Relaxed structures: Ga6P5As

One point defect at a time was put into Ga6P5As: P vacancy (site 2 of 5); As-on-Ga antisite (site 2 of 6); O interstitial. The perfect cell has 36 atoms. Its lattice was held, and the atoms relaxed.

A neutral P vacancy (site 2 of 5) in Ga6P5As (P3m1), 36-atom cell, spin-polarized, relaxed in r2SCAN:
{"group": "P31m", "cell": {"a": 6.698, "c": 19.138}, "sites": [["As", "1a", 0, 0, 0.5415], ["As", "2b", "1/3", "2/3", 0.5455], ["Ga", "1a", 0, 0, 0.3315], ["Ga", "1a", 0, 0, 0.6696], ["Ga", "1a", 0, 0, 0.9874], ["Ga", "2b", "1/3", "2/3", 0.3292], ["Ga", "2b", "1/3", "2/3", 0.6757], ["Ga", "2b", "1/3", "2/3", 0.9996], ["Ga", "3c", 0, 0.3147, 0.8411], ["Ga", "3c", 0, 0.3295, 0.163], ["Ga", "3c", 0, 0.336, 0.4968], ["P", "1a", 0, 0, 0.207], ["P", "2b", "1/3", "2/3", 0.2041], ["P", "2b", "1/3", "2/3", 0.8772], ["P", "3c", 0, 0.3272, 0.7156], ["P", "3c", 0, 0.328, 0.0379], ["P", "3c", 0, 0.335, 0.3721]]}

A neutral P vacancy (site 2 of 5) in Ga6P5As (P3m1), 36-atom cell, spin-polarized, relaxed in PBEsol:
{"group": "P31m", "cell": {"a": 6.682, "c": 19.085}, "sites": [["As", "1a", 0, 0, 0.5412], ["As", "2b", "1/3", "2/3", 0.5464], ["Ga", "1a", 0, 0, 0.3317], ["Ga", "1a", 0, 0, 0.6692], ["Ga", "1a", 0, 0, 0.9836], ["Ga", "2b", "1/3", "2/3", 0.3286], ["Ga", "2b", "1/3", "2/3", 0.6771], ["Ga", "2b", "1/3", "2/3", 0.9998], ["Ga", "3c", 0, 0.3101, 0.8424], ["Ga", "3c", 0, 0.3286, 0.1623], ["Ga", "3c", 0, 0.337, 0.4968], ["P", "1a", 0, 0, 0.2071], ["P", "2b", "1/3", "2/3", 0.2032], ["P", "2b", "1/3", "2/3", 0.8771], ["P", "3c", 0, 0.3259, 0.7167], ["P", "3c", 0, 0.326, 0.0371], ["P", "3c", 0, 0.3356, 0.3719]]}

A neutral As-on-Ga antisite (site 2 of 6) in Ga6P5As (P3m1), 36-atom cell, relaxed in r2SCAN:
{"group": "P31m", "cell": {"a": 6.698, "c": 19.138}, "sites": [["As", "1a", 0, 0, 0.0017], ["As", "1a", 0, 0, 0.5431], ["As", "2b", "1/3", "2/3", 0.5415], ["Ga", "1a", 0, 0, 0.3305], ["Ga", "1a", 0, 0, 0.6711], ["Ga", "2b", "1/3", "2/3", 0.0001], ["Ga", "2b", "1/3", "2/3", 0.3324], ["Ga", "2b", "1/3", "2/3", 0.6691], ["Ga", "3c", 0, 0.3321, 0.496], ["Ga", "3c", 0, 0.3362, 0.8339], ["Ga", "3c", 0, 0.3368, 0.1677], ["P", "1a", 0, 0, 0.2064], ["P", "1a", 0, 0, 0.8695], ["P", "2b", "1/3", "2/3", 0.209], ["P", "2b", "1/3", "2/3", 0.8765], ["P", "3c", 0, 0.3324, 0.3727], ["P", "3c", 0, 0.3352, 0.7104], ["P", "3c", 0, 0.3522, 0.0449]]}

A neutral As-on-Ga antisite (site 2 of 6) in Ga6P5As (P3m1), 36-atom cell, relaxed in PBEsol:
{"group": "P31m", "cell": {"a": 6.682, "c": 19.085}, "sites": [["As", "1a", 0, 0, 0.0017], ["As", "1a", 0, 0, 0.5434], ["As", "2b", "1/3", "2/3", 0.5416], ["Ga", "1a", 0, 0, 0.3303], ["Ga", "1a", 0, 0, 0.6716], ["Ga", "2b", "1/3", "2/3", 0], ["Ga", "2b", "1/3", "2/3", 0.3322], ["Ga", "2b", "1/3", "2/3", 0.6693], ["Ga", "3c", 0, 0.3319, 0.4958], ["Ga", "3c", 0, 0.3364, 0.8342], ["Ga", "3c", 0, 0.3365, 0.1676], ["P", "1a", 0, 0, 0.2062], ["P", "1a", 0, 0, 0.8699], ["P", "2b", "1/3", "2/3", 0.2087], ["P", "2b", "1/3", "2/3", 0.8766], ["P", "3c", 0, 0.3324, 0.3724], ["P", "3c", 0, 0.3352, 0.7106], ["P", "3c", 0, 0.3507, 0.0447]]}

A neutral O interstitial in Ga6P5As (P3m1), 36-atom cell, relaxed in r2SCAN:
37
Lattice="0 6.6976 0 0 -3.3488 -5.8003 -19.1378 0 0" pbc="T T T"
Ga -6.292 -1.081 -5.753
P -3.932 -1.108 -5.794
P -7.11 1.144 -5.752
Ga -3.137 1.119 -5.795
Ga -12.778 -1.112 -5.659
As -10.335 -1.084 -5.711
Ga -9.477 1.153 -5.737
O -13.754 1.785 -4.642
P -16.706 2.166 -3.983
Ga -19.088 2.209 -3.907
P -3.951 2.232 -3.868
Ga -15.964 4.42 -3.935
P -0.803 4.426 -3.901
Ga -3.162 4.456 -3.865
Ga -9.416 -2.175 -3.782
P -7.068 -2.198 -3.817
As -10.292 2.291 -3.766
Ga -6.309 2.256 -3.827
P -13.598 -2.064 -3.72
Ga -12.664 2.513 -3.381
P -16.823 -1.134 -2.058
Ga -0.037 -1.125 -1.988
Ga -15.964 1.08 -2.006
P -0.803 1.107 -1.984
As -10.335 -1.055 -1.861
Ga -12.778 -0.996 -1.859
P -7.068 1.142 -1.878
Ga -3.162 1.122 -1.94
Ga -6.292 5.604 -1.879
P -3.932 5.582 -1.923
Ga -9.416 1.161 -1.841
P -13.598 1.16 -1.714
P -13.737 4.348 -0.202
Ga -16.095 4.35 -0.199
P -16.823 2.134 -0.078
Ga -0.037 2.19 -0.035
P -0.774 4.446 -0.032

A neutral O interstitial in Ga6P5As (P3m1), 36-atom cell, relaxed in PBEsol:
37
Lattice="0 6.6825 0 0 -3.3412 -5.7872 -19.0851 0 0" pbc="T T T"
P -3.916 -1.107 -5.785
Ga -3.124 1.115 -5.785
As -10.306 -1.087 -5.705
Ga -6.27 -1.079 -5.743
Ga -9.444 1.144 -5.734
P -7.085 1.14 -5.743
Ga -12.742 -1.097 -5.623
O -13.771 1.798 -4.602
P -16.655 2.156 -3.982
Ga -19.029 2.204 -3.899
P -3.938 2.224 -3.865
Ga -15.92 4.405 -3.93
Ga -3.153 4.443 -3.86
P -0.8 4.413 -3.893
Ga -9.384 -2.175 -3.781
P -7.041 -2.194 -3.811
Ga -6.289 2.249 -3.821
As -10.263 2.279 -3.768
P -13.564 -2.052 -3.69
Ga -12.628 2.514 -3.361
P -16.778 -1.131 -2.063
Ga -0.04 -1.122 -1.985
Ga -15.92 1.077 -2.008
P -0.8 1.105 -1.983
As -10.306 -1.056 -1.865
P -7.041 1.138 -1.877
Ga -3.153 1.118 -1.94
Ga -6.27 5.59 -1.877
P -3.916 5.567 -1.922
Ga -12.742 -0.98 -1.833
Ga -9.384 1.154 -1.845
P -13.564 1.172 -1.693
Ga -16.062 4.335 -0.208
P -13.708 4.348 -0.185
P -16.778 2.12 -0.082
Ga -0.04 2.183 -0.035
P -0.767 4.436 -0.033
